Tetragonal LiZn2SbSe4 from first principles

This crystal was built from LiCu2SbSe4 (I-42m) by replacing Cu by Zn.

How was it computed?
The geometry is from r2SCAN (VASP, 520 eV cutoff) under symmetry constraints. Single-point runs followed with the hybrid HSE06 (VASP). Values from PBEsol (GPAW) and the machine-learned potential MACE-MPA-0 follow a separate relaxation.

Computing times, on virtual CPUs of a shared AMD EPYC server
Method | k-points | One run
r2SCAN (VASP) | 9×9×9 | not given
r2SCAN (GPAW) | 9×9×9 | 29 min on 8 CPUs
PBEsol (GPAW) | 9×9×9 | 5.7 min on 8 CPUs
mBJ (VASP) | 9×9×9 | not given
SCAN+rVV10 (VASP) | 9×9×9 | not given
r2SCANh (VASP) | 3×3×3 | not given
HSE06 (VASP) | 5×5×5 | not given
MACE-MPA-0 | n/a | under 1 s on 1 CPU
One run is the wall time to compute the 8-atom cell from scratch, at fixed geometry with those k-points, plus any analysis of its bands, orbitals and charges, which differs between methods. Semilocal runs correct the energies, forces and stresses of r2SCANh (VASP) for a coarse k-mesh, and a single run's time leaves them out.

A machine-learned potential finds that this structure, once disturbed, distorts and gains at least 15 meV per atom. Spin-orbit coupling is left out of the properties listed below, though the crystal holds Sb.

Where are the atoms?
data_LiZn2SbSe4
_symmetry_space_group_name_H-M 'I-42m'
_symmetry_Int_Tables_number 121
_cell_length_a 5.81
_cell_length_b 5.81
_cell_length_c 12.185
_cell_angle_alpha 90
_cell_angle_beta 90
_cell_angle_gamma 90
loop_
_atom_site_label
_atom_site_fract_x
_atom_site_fract_y
_atom_site_fract_z
Li1 0 0 0
Zn1 0 0.5 0.25
Se1 0.2699 0.2699 0.3627
Sb1 0 0 0.5

Li has 4 Se at 2.52 Å; Zn has 4 Se at 2.48 Å; Sb has 4 Se at 2.78 Å.

What does the calculation predict?
Property | r2SCAN | HSE06 | PBEsol | MACE-MPA-0
Band gap (eV) | 1.03 | 1.37 | 0.79 | n/a
Formation energy (eV/atom) | −0.670 | n/a | −0.524 | −0.596
Volume per atom (Å³) | 25.70 | n/a | 25.25 | 26.77
Harmonic-mean electron mass (m_e) | 0.770 | n/a | 0.743 | n/a
Harmonic-mean hole mass (m_e) | 0.73 | n/a | 0.70 | n/a

In r2SCAN the gap is indirect; the valence edge is mainly Se p; the conduction edge is mainly Sb p and Se p.

What is known of its stability?
At 0 K, MACE-MPA-0 finds it unstable against strain.